Crystal record: Hf4InC2Se (P-6m2)

Hf4InC2Se was modelled from Hf4GaC2Se (P-6m2) by replacing Ga by In.

Our DFT code relaxed the cell in r2SCAN, with our DFT code's soft PAW datasets, plane waves to 500 eV, Gaussian smearing of 0.1 eV. A copy was also relaxed with PBEsol (our DFT code).

Computing times, on virtual CPUs of a shared AMD EPYC server
Method | k-points | One run
r2SCAN (our DFT code) | 13×13×3 | 90 s on 1 CPU
PBEsol (our DFT code) | 13×13×3 | 59 s on 1 CPU
r2SCAN+rVV10 (VASP) | 13×13×3 | not given
TASK (VASP) | 13×13×3 | not given
HSE06 (our DFT code) | 11×11×3 | 63 s on 8 CPUs
HISS+SOC (our DFT code) | 11×11×3 | 3.8 min on 16 CPUs
One run is the wall time to compute the 8-atom cell from scratch, at fixed geometry with those k-points, plus any analysis of its bands, orbitals and charges, which differs between methods.

The formation energy's elemental references include diamond-cubic C. The resistivity is only the part that phonons cause in a perfect, ordered crystal, by the Boltzmann equation with harmonic phonons and no thermal expansion. In tests, half of 74 compounds measured 1.1 to 2 times r2SCAN's value, or 1.2 to 2.1 times PBEsol's, in part from their defects. A quarter measured more, carbides often several times as much, and a few about a third less than was computed. Spin-orbit coupling is left out, and can matter with Hf: in tests with Ta, W, Re, Ir and Pt, leaving it out put the resistivity 4 to 36% low. The mean over directions is the inverse of the mean conductivity, and is near a polycrystal's value.

Method | Formation energy (eV/atom) | Volume per atom (Å³) | Resistivity from phonons at 300 K (mean over directions), in μΩ cm | Bulk modulus (GPa)
r2SCAN | −1.086 | 16.74 | 15.2 | n/a
PBEsol | −1.012 | 16.35 | 14.8 | 153

It has no band gap in r2SCAN, and the states at the Fermi level are mainly Hf d. It has none in HSE06 or HISS+SOC either.

At 0 K, r2SCAN finds no imaginary vibration in a supercell of 400 atoms.

{"space_group": "P-6m2 (No. 187)", "abc_angstrom": [3.373, 3.373, 13.593], "angles": [90, 90, 120], "sites": [["C", "2h", 0.3333, 0.6667, 0.269], ["In", "1e", 0.6667, 0.3333, 0], ["Se", "1b", 0, 0, 0.5], ["Hf", "2i", 0.6667, 0.3333, 0.3572], ["Hf", "2g", 0, 0, 0.1809]]}